CuAl4InO8 (R3m)

This crystal was derived from CuGa5O8 (F-43m) by replacing 80% of the Ga by Al in an ordered pattern, then replacing Ga by In.

How was it computed?
We optimised the atoms and lattice with plane-wave HSE06, keeping the symmetry. For comparison we relaxed it with r2SCAN and the machine-learned potential SevenNet-0.

Computing times, on virtual CPUs of a shared AMD EPYC server
Method | k-points | One run
HSE06 | 5×5×5 | 66 s on 2 CPUs
r2SCAN | 5×5×5 | 39 s on 1 CPU
r2SCAN+D3(BJ) | 5×5×5 | 18 s on 1 CPU
HSEsol | 3×3×3 | 50 s on 1 CPU
SevenNet-0 | n/a | under 1 s on 1 CPU
One run is the wall time to compute the 14-atom cell from scratch, at fixed geometry with those k-points, plus any analysis of its bands, orbitals and charges, which differs between methods. Semilocal runs correct the energies, forces and stresses of HSEsol for a coarse k-mesh, and a single run's time leaves them out.

Where are the atoms?
{"space_group": "R3m (No. 160, hexagonal axes)", "abc_angstrom": [5.714, 5.714, 14.808], "angles": [90, 90, 120], "sites": [["O", "9b", 0.1713, 0.3425, 0.1992], ["O", "3a", 0, 0, 0.3817], ["O", "9b", 0.357, 0.1785, 0.0584], ["O", "3a", 0, 0, 0.8585], ["Cu", "3a", 0, 0, 0.9892], ["Al", "3a", 0, 0, 0.2471], ["Al", "9b", 0.5054, 0.0109, 0.124], ["In", "3a", 0, 0, 0.6286]]}

In has 6 O at 2.09 to 2.14 Å; Cu has 4 O at 1.94 to 2.04 Å.

What is known of its stability?
At 0 K, HSE06 finds no imaginary vibration at the zone centre.

What does the calculation predict?
Property | HSE06 | r2SCAN | SevenNet-0
Band gap (eV) | 2.11 | 0.82 | n/a
Formation energy (eV/atom) | −2.430 | −2.571 | −2.359
Volume per atom (Å³) | 9.97 | 9.97 | 10.36
Bulk modulus (GPa) | n/a | n/a | 183
Harmonic-mean electron mass (m_e) | n/a | 0.399 | n/a
Shear modulus (GPa) | n/a | n/a | 75

In HSE06 the gap is nearly direct. The hybrid HSEsol in a DFT program disagrees on the shear modulus, giving 94 GPa.